Relaxed structures: Ti2NbNi

In Ti2NbNi, a fraction x of the Nb atoms was replaced by Mo. Every composition used one cell of 12 atoms with 3 of these sites, and the atoms and the lattice relaxed.

Ti2NbNi (Cmmm), relaxed in r2SCAN (our DFT code):
{"group": "Cmmm", "cell": {"a": 4.367, "b": 4.368, "c": 6.437}, "sites": [["Nb", "2b", 0, 0.5, 0], ["Ni", "2c", 0, 0.5, 0.5], ["Ti", "4k", 0, 0, 0.2707]]}

Ti2NbNi (started in Cmmm), relaxed in PBEsol (our DFT code) (doubtful: it relaxed to a cell whose proportions differ from the given one's by over 8%):
{"group": "P4/mmm", "cell": {"a": 3.09, "c": 6.249}, "sites": [["Nb", "1c", 0.5, 0.5, 0], ["Ni", "1d", 0.5, 0.5, 0.5], ["Ti", "2g", 0, 0, 0.2662]]}

Ti2NbNi (started in Cmmm), relaxed in vdW-DF3-opt1 (Quantum ESPRESSO):
{"group": "P4/mmm", "cell": {"a": 3.094, "c": 6.242}, "sites": [["Nb", "1c", 0.5, 0.5, 0], ["Ni", "1d", 0.5, 0.5, 0.5], ["Ti", "2g", 0, 0, 0.2661]]}

Ti2NbNi (Cmmm), relaxed in r2SCAN+rVV10 (our DFT code):
{"group": "Cmmm", "cell": {"a": 4.358, "b": 4.359, "c": 6.408}, "sites": [["Nb", "2b", 0, 0.5, 0], ["Ni", "2c", 0, 0.5, 0.5], ["Ti", "4k", 0, 0, 0.2707]]}

Ti2NbNi (Cmmm), relaxed in HSE06 (our DFT code):
{"group": "Cmmm", "cell": {"a": 4.313, "b": 4.32, "c": 6.597}, "sites": [["Nb", "2b", 0, 0.5, 0], ["Ni", "2c", 0, 0.5, 0.5], ["Ti", "4k", 0, 0, 0.2732]]}

Ti6Nb2MoNi3 (Cmmm), relaxed in PBEsol (our DFT code) (doubtful: it relaxed to a cell whose proportions differ from the given one's by over 8%):
{"group": "Cmmm", "cell": {"a": 4.384, "b": 13.151, "c": 6.112}, "sites": [["Mo", "2b", 0, 0.5, 0], ["Nb", "4i", 0, 0.169, 0], ["Ni", "2c", 0, 0.5, 0.5], ["Ni", "4j", 0, 0.1666, 0.5], ["Ti", "4k", 0, 0, 0.2582], ["Ti", "8n", 0, 0.3362, 0.2617]]}

Ti6Nb2MoNi3 (Cmmm), relaxed in vdW-DF3-opt1 (Quantum ESPRESSO):
{"group": "Cmmm", "cell": {"a": 4.389, "b": 13.169, "c": 6.11}, "sites": [["Mo", "2b", 0, 0.5, 0], ["Nb", "4i", 0, 0.169, 0], ["Ni", "2c", 0, 0.5, 0.5], ["Ni", "4j", 0, 0.1665, 0.5], ["Ti", "4k", 0, 0, 0.2582], ["Ti", "8n", 0, 0.3362, 0.2619]]}

Ti6Nb2MoNi3 (Cmmm), relaxed in r2SCAN+rVV10 (our DFT code):
{"group": "Cmmm", "cell": {"a": 4.395, "b": 13.209, "c": 6.173}, "sites": [["Mo", "2b", 0, 0.5, 0], ["Nb", "4i", 0, 0.1702, 0], ["Ni", "2c", 0, 0.5, 0.5], ["Ni", "4j", 0, 0.167, 0.5], ["Ti", "4k", 0, 0, 0.2593], ["Ti", "8n", 0, 0.3367, 0.2634]]}

Ti6Nb2MoNi3 (Cmmm), relaxed in HSE06 (our DFT code):
{"group": "Cmmm", "cell": {"a": 4.389, "b": 13.266, "c": 6.209}, "sites": [["Mo", "2b", 0, 0.5, 0], ["Nb", "4i", 0, 0.173, 0], ["Ni", "2c", 0, 0.5, 0.5], ["Ni", "4j", 0, 0.1678, 0.5], ["Ti", "4k", 0, 0, 0.2556], ["Ti", "8n", 0, 0.3383, 0.2616]]}

Ti6Nb2MoNi3 (Cmmm), relaxed in HISS (our DFT code):
{"group": "Cmmm", "cell": {"a": 4.36, "b": 13.285, "c": 6.228}, "sites": [["Mo", "2b", 0, 0.5, 0], ["Nb", "4i", 0, 0.1755, 0], ["Ni", "2c", 0, 0.5, 0.5], ["Ni", "4j", 0, 0.17, 0.5], ["Ti", "4k", 0, 0, 0.2554], ["Ti", "8n", 0, 0.3396, 0.2648]]}

Ti6NbMo2Ni3 (Cmmm), relaxed in PBEsol (our DFT code) (doubtful: it relaxed to a cell whose proportions differ from the given one's by over 8%):
{"group": "Cmmm", "cell": {"a": 4.381, "b": 13.15, "c": 6.025}, "sites": [["Mo", "4i", 0, 0.1657, 0], ["Nb", "2b", 0, 0.5, 0], ["Ni", "2c", 0, 0.5, 0.5], ["Ni", "4j", 0, 0.1672, 0.5], ["Ti", "4k", 0, 0, 0.2577], ["Ti", "8n", 0, 0.3309, 0.2549]]}

Ti6NbMo2Ni3 (Cmmm), relaxed in r2SCAN+rVV10 (our DFT code):
{"group": "Cmmm", "cell": {"a": 4.399, "b": 13.199, "c": 6.071}, "sites": [["Mo", "4i", 0, 0.1653, 0], ["Nb", "2b", 0, 0.5, 0], ["Ni", "2c", 0, 0.5, 0.5], ["Ni", "4j", 0, 0.1671, 0.5], ["Ti", "4k", 0, 0, 0.2588], ["Ti", "8n", 0, 0.3307, 0.2558]]}

Ti6NbMo2Ni3 (Cmmm), relaxed in HSE06 (our DFT code):
{"group": "Cmmm", "cell": {"a": 4.411, "b": 13.211, "c": 6.093}, "sites": [["Mo", "4i", 0, 0.1649, 0], ["Nb", "2b", 0, 0.5, 0], ["Ni", "2c", 0, 0.5, 0.5], ["Ni", "4j", 0, 0.1672, 0.5], ["Ti", "4k", 0, 0, 0.2552], ["Ti", "8n", 0, 0.3301, 0.2523]]}

Ti6NbMo2Ni3 (Cmmm), relaxed in HISS (our DFT code):
{"group": "Cmmm", "cell": {"a": 4.394, "b": 13.169, "c": 6.112}, "sites": [["Mo", "4i", 0, 0.1639, 0], ["Nb", "2b", 0, 0.5, 0], ["Ni", "2c", 0, 0.5, 0.5], ["Ni", "4j", 0, 0.1669, 0.5], ["Ti", "4k", 0, 0, 0.2567], ["Ti", "8n", 0, 0.3295, 0.2534]]}

Ti2MoNi (Cmmm), relaxed in r2SCAN+rVV10 (our DFT code):
{"group": "Cmmm", "cell": {"a": 4.387, "b": 4.388, "c": 6.01}, "sites": [["Mo", "2b", 0, 0.5, 0], ["Ni", "2c", 0, 0.5, 0.5], ["Ti", "4k", 0, 0, 0.2527]]}
